VW3MoC4N (Cm)

This crystal was derived from VW3MoN5 (Cm; itself made from WN by substitution) by replacing 80% of the N by C in an ordered pattern.

How was it computed?
r2SCAN: meta-GGA DFT (VASP), gave the structure
SevenNet-l3i5: machine-learned potential, relaxed for itself

Computing times, on virtual CPUs of a shared Intel Xeon server
Method | k-points | One run
r2SCAN (VASP) | 10×5×10 | 3.7 min on 4 CPUs
r2SCAN+rVV10 (VASP) | 10×5×10 | 5.6 min on 4 CPUs
SevenNet-l3i5 | n/a | under 1 s on 1 CPU
One run is the wall time to compute the 10-atom cell from scratch, at fixed geometry with those k-points, plus any analysis of its bands, orbitals and charges, which differs between methods.

The formation energy's elemental references include diamond-cubic C. The density of states is a broadened average over interpolated bands, and can be 20% or more from the value at the Fermi level itself.

Where are the atoms?
The crystal is monoclinic (Cm). Its primitive cell in fractional coordinates:
a, b, c = 2.89, 5.733, 6.304 Å; α, β, γ = 95.23°, 103.25°, 90°
C 0.5333 0.1307 0.0666
C 0.1351 0.537 0.2701
C 0.3329 0.3343 0.6657
C 0.9321 0.7328 0.8643
N 0.7334 0.9323 0.4667
V 0.3008 0.6991 0.6017
Mo 0.4986 0.5021 0.9972
W 0.101 0.8985 0.202
W 0.7003 0.3041 0.4006
W 0.8992 0.0959 0.7983

What is known of its stability?
At 0 K, SevenNet-l3i5 finds no imaginary vibration in a supercell of 20 atoms. Its r2SCAN energy of mixing from VW3MoN5 and VW3MoC5 in the Cm structure is −112 meV/atom.

What does the calculation predict?
Property | Method and value
Formation energy (eV/atom) | r2SCAN gives −0.377, SevenNet-l3i5 gives −0.307
Volume per atom (Å³) | r2SCAN gives 10.12, SevenNet-l3i5 gives 10.19
Bulk modulus (GPa) | SevenNet-l3i5 gives 397
Density of states within 0.4 eV of E_F (states/eV per atom) | r2SCAN gives 0.18

It has no band gap in r2SCAN, and the states at the Fermi level are mainly W d and V d. Local-orbital LDA in the program SIESTA disagrees on the formation energy, giving −0.521 eV/atom.